Crystal record: NaGaPCl (I212121)

This crystal was derived from AgGaPBr (I212121; itself made from AgAlSe2 by substitution) by replacing Br by Cl, then replacing Ag by Na.

Method
The geometry is from PBEsol (420 eV cutoff) under symmetry constraints. Single-point runs followed with the hybrid HSEsol. Values from the machine-learned potential PET-OMAD-S follow a separate relaxation.

Computing times, on virtual CPUs of a shared Intel Xeon (Granite Rapids) server
Method | k-points | One run
PBEsol | 6×6×6 | 97 s on 1 CPU
r2SCAN | 6×6×6 | 64 s on 1 CPU
HSEsol | 3×3×3 | 3.5 min on 1 CPU
PET-OMAD-S | n/a | under 1 s on 1 CPU
One run is the wall time to compute the 8-atom cell from scratch, at fixed geometry with those k-points, plus any analysis of its bands, orbitals and charges, which differs between methods.

The cell's proportions changed by 29% as it relaxed. The HSEsol k-mesh misses a band edge, which was reached by a step of 0.33 eV along the PBEsol bands. The formation energy's elemental references include orthorhombic P.

Structure
data_NaGaPCl
_symmetry_space_group_name_H-M 'I212121'
_symmetry_Int_Tables_number 24
_cell_length_a 6.353
_cell_length_b 6.626
_cell_length_c 9.106
_cell_angle_alpha 90
_cell_angle_beta 90
_cell_angle_gamma 90
loop_
_atom_site_label
_atom_site_fract_x
_atom_site_fract_y
_atom_site_fract_z
P1 0.25 0.4657 0
Ga1 0 0.25 0.0784
Cl1 0.1752 0 0.25
Na1 0 0.25 0.6795

Stability
At 0 K, PBEsol finds no imaginary vibration at the zone centre, though PET-OMAD-S finds it unstable, with imaginary vibration in a supercell of 64 atoms (down to 56i cm⁻¹).

Properties
Property | PBEsol | HSEsol | PET-OMAD-S
Band gap (eV) | 1.50 | 2.38 | n/a
Formation energy (eV/atom) | −0.702 | n/a | −0.694
Volume per atom (Å³) | 23.96 | n/a | 23.86
Mean static permittivity | 14.3 | n/a | n/a
Bulk modulus (GPa) | 28 | n/a | 29

In PBEsol the gap is indirect; the valence edge is mainly P p.